Relaxed structures: Ga2TeSe

Hydrostatic pressure was applied to Ga2TeSe. The atoms and the lattice relaxed at each pressure.

Ga2TeSe (R3m), at 4 GPa, relaxed in PBE+D3(BJ) (GPAW):
{"group": "R3m", "cell": {"a": 3.847, "c": 23.094}, "sites": [["Ga", "3a", 0, 0, 0.0018], ["Ga", "3a", 0, 0, 0.1058], ["Se", "3a", 0, 0, 0.6194], ["Te", "3a", 0, 0, 0.8307]]}

Ga2TeSe (R3m), at 8 GPa, relaxed in PBE+D3(BJ) (GPAW):
{"group": "R3m", "cell": {"a": 3.773, "c": 22.571}, "sites": [["Ga", "3a", 0, 0, 0.8939], ["Ga", "3a", 0, 0, 0.9987], ["Se", "3a", 0, 0, 0.3827], ["Te", "3a", 0, 0, 0.1671]]}
